Relaxed structures: TaRh2Zn

In TaRh2Zn, every Ta atom was replaced by Ti, Nb or Mo. Each began in the structure of TaRh2Zn, and the atoms and the lattice relaxed within its symmetry.

TaRh2Zn (I4/mmm), relaxed in revTPSS (VASP):
{"group": "I4/mmm", "cell": {"a": 4.06, "c": 6.937}, "sites": [["Rh", "4d", 0, 0.5, 0.25], ["Ta", "2a", 0, 0, 0], ["Zn", "2b", 0, 0, 0.5]]}

TaRh2Zn (I4/mmm), relaxed in WC (SIESTA):
{"group": "I4/mmm", "cell": {"a": 4.082, "c": 6.934}, "sites": [["Rh", "4d", 0, 0.5, 0.25], ["Ta", "2a", 0, 0, 0], ["Zn", "2b", 0, 0, 0.5]]}

TiRh2Zn (Fm-3m), relaxed in revTPSS (VASP):
{"group": "Fm-3m", "cell": {"a": 6.011}, "sites": [["Rh", "8c", 0.25, 0.25, 0.25], ["Ti", "4a", 0, 0, 0], ["Zn", "4b", 0, 0, 0.5]]}

TiRh2Zn (Fm-3m), relaxed in WC (SIESTA):
{"group": "Fm-3m", "cell": {"a": 6.041}, "sites": [["Rh", "8c", 0.25, 0.25, 0.25], ["Ti", "4a", 0, 0, 0], ["Zn", "4b", 0, 0, 0.5]]}

NbRh2Zn (I4/mmm), relaxed in revTPSS (VASP):
{"group": "I4/mmm", "cell": {"a": 4.042, "c": 7.055}, "sites": [["Nb", "2a", 0, 0, 0], ["Rh", "4d", 0, 0.5, 0.25], ["Zn", "2b", 0, 0, 0.5]]}

NbRh2Zn (I4/mmm), relaxed in WC (SIESTA):
{"group": "I4/mmm", "cell": {"a": 4.058, "c": 7.03}, "sites": [["Nb", "2a", 0, 0, 0], ["Rh", "4d", 0, 0.5, 0.25], ["Zn", "2b", 0, 0, 0.5]]}

MoRh2Zn (I4/mmm), relaxed in PBEsol (our DFT code):
{"group": "I4/mmm", "cell": {"a": 3.878, "c": 7.335}, "sites": [["Mo", "2a", 0, 0, 0], ["Rh", "4d", 0, 0.5, 0.25], ["Zn", "2b", 0, 0, 0.5]]}

MoRh2Zn (I4/mmm), relaxed in revTPSS (VASP):
{"group": "I4/mmm", "cell": {"a": 3.874, "c": 7.356}, "sites": [["Mo", "2a", 0, 0, 0], ["Rh", "4d", 0, 0.5, 0.25], ["Zn", "2b", 0, 0, 0.5]]}

MoRh2Zn (I4/mmm), relaxed in WC (SIESTA):
{"group": "I4/mmm", "cell": {"a": 3.895, "c": 7.351}, "sites": [["Mo", "2a", 0, 0, 0], ["Rh", "4d", 0, 0.5, 0.25], ["Zn", "2b", 0, 0, 0.5]]}

MoRh2Zn (I4/mmm), held on the lattice of TaRh2Zn, relaxed in r2SCAN (our DFT code):
{"group": "I4/mmm", "cell": {"a": 4.096, "c": 6.919}, "sites": [["Mo", "2a", 0, 0, 0], ["Rh", "4d", 0, 0.5, 0.25], ["Zn", "2b", 0, 0, 0.5]]}

MoRh2Zn (I4/mmm), held on the lattice of TaRh2Zn, relaxed in PBEsol (our DFT code):
{"group": "I4/mmm", "cell": {"a": 4.062, "c": 6.937}, "sites": [["Mo", "2a", 0, 0, 0], ["Rh", "4d", 0, 0.5, 0.25], ["Zn", "2b", 0, 0, 0.5]]}

MoRh2Zn (I4/mmm), held on the lattice of TaRh2Zn, relaxed in revTPSS (VASP):
{"group": "I4/mmm", "cell": {"a": 4.06, "c": 6.937}, "sites": [["Mo", "2a", 0, 0, 0], ["Rh", "4d", 0, 0.5, 0.25], ["Zn", "2b", 0, 0, 0.5]]}

MoRh2Zn (I4/mmm), held on the lattice of TaRh2Zn, relaxed in WC (SIESTA):
{"group": "I4/mmm", "cell": {"a": 4.082, "c": 6.934}, "sites": [["Mo", "2a", 0, 0, 0], ["Rh", "4d", 0, 0.5, 0.25], ["Zn", "2b", 0, 0, 0.5]]}
